Relaxed structures: ScHfZr2

In ScHfZr2, every Sc atom was replaced by Ti, Y or Lu. Each began in the structure of ScHfZr2, and the atoms and the lattice relaxed within its symmetry.

ScHfZr2 (Cmmm), relaxed in optB86b-vdW (VASP):
{"group": "Cmmm", "cell": {"a": 6.353, "b": 8.954, "c": 3.155}, "sites": [["Hf", "2b", 0, 0.5, 0], ["Sc", "2a", 0, 0, 0], ["Zr", "4f", 0.25, 0.25, 0.5]]}

ScHfZr2 (Cmmm), relaxed in r2SCAN (our DFT code):
{"group": "Cmmm", "cell": {"a": 6.427, "b": 9.046, "c": 3.19}, "sites": [["Hf", "2b", 0, 0.5, 0], ["Sc", "2a", 0, 0, 0], ["Zr", "4f", 0.25, 0.25, 0.5]]}

TiHfZr2 (Cmmm), relaxed in optB86b-vdW (VASP):
{"group": "Cmmm", "cell": {"a": 6.203, "b": 8.723, "c": 3.114}, "sites": [["Hf", "2b", 0, 0.5, 0], ["Ti", "2a", 0, 0, 0], ["Zr", "4f", 0.25, 0.25, 0.5]]}

TiHfZr2 (Cmmm), relaxed in r2SCAN (our DFT code):
{"group": "Cmmm", "cell": {"a": 6.256, "b": 8.816, "c": 3.143}, "sites": [["Hf", "2b", 0, 0.5, 0], ["Ti", "2a", 0, 0, 0], ["Zr", "4f", 0.25, 0.25, 0.5]]}

YHfZr2 (Cmmm), relaxed in optB86b-vdW (VASP):
{"group": "Cmmm", "cell": {"a": 6.477, "b": 9.189, "c": 3.214}, "sites": [["Hf", "2b", 0, 0.5, 0], ["Y", "2a", 0, 0, 0], ["Zr", "4f", 0.25, 0.25, 0.5]]}

YHfZr2 (Cmmm), relaxed in r2SCAN (our DFT code):
{"group": "Cmmm", "cell": {"a": 6.565, "b": 9.283, "c": 3.252}, "sites": [["Hf", "2b", 0, 0.5, 0], ["Y", "2a", 0, 0, 0], ["Zr", "4f", 0.25, 0.25, 0.5]]}

LuHfZr2 (Cmmm), relaxed in optB86b-vdW (VASP):
{"group": "Cmmm", "cell": {"a": 6.427, "b": 9.077, "c": 3.194}, "sites": [["Hf", "2b", 0, 0.5, 0], ["Lu", "2a", 0, 0, 0], ["Zr", "4f", 0.25, 0.25, 0.5]]}

LuHfZr2 (Cmmm), relaxed in r2SCAN (our DFT code):
{"group": "Cmmm", "cell": {"a": 6.505, "b": 9.162, "c": 3.229}, "sites": [["Hf", "2b", 0, 0.5, 0], ["Lu", "2a", 0, 0, 0], ["Zr", "4f", 0.25, 0.25, 0.5]]}

LuHfZr2 (Cmmm), held on the lattice of ScHfZr2, relaxed in PBEsol (our DFT code):
{"group": "Cmmm", "cell": {"a": 6.321, "b": 8.917, "c": 3.139}, "sites": [["Hf", "2b", 0, 0.5, 0], ["Lu", "2a", 0, 0, 0], ["Zr", "4f", 0.25, 0.25, 0.5]]}

LuHfZr2 (Cmmm), held on the lattice of ScHfZr2, relaxed in optB86b-vdW (VASP):
{"group": "Cmmm", "cell": {"a": 6.353, "b": 8.954, "c": 3.155}, "sites": [["Hf", "2b", 0, 0.5, 0], ["Lu", "2a", 0, 0, 0], ["Zr", "4f", 0.25, 0.25, 0.5]]}

LuHfZr2 (Cmmm), held on the lattice of ScHfZr2, relaxed in r2SCAN (our DFT code):
{"group": "Cmmm", "cell": {"a": 6.427, "b": 9.046, "c": 3.19}, "sites": [["Hf", "2b", 0, 0.5, 0], ["Lu", "2a", 0, 0, 0], ["Zr", "4f", 0.25, 0.25, 0.5]]}
